Relaxed structures: BaSF6

In BaSF6, every S atom was replaced by Se or Te. Each began in the structure of BaSF6, and the atoms and the lattice relaxed within its symmetry.

BaSeF6 (C2), held on the lattice of BaSF6, relaxed in PBEsol (GPAW):
{"group": "C2", "cell": {"a": 6.726, "b": 6.692, "c": 6.023, "beta": 110.45}, "sites": [["Ba", "2a", 0, 0.0133, 0], ["F", "4c", 0.0679, 0.3397, 0.7226], ["F", "4c", 0.1335, 0.7075, 0.8265], ["F", "4c", 0.2185, 0.0048, 0.489], ["Se", "2b", 0, 0.5365, 0.5]]}
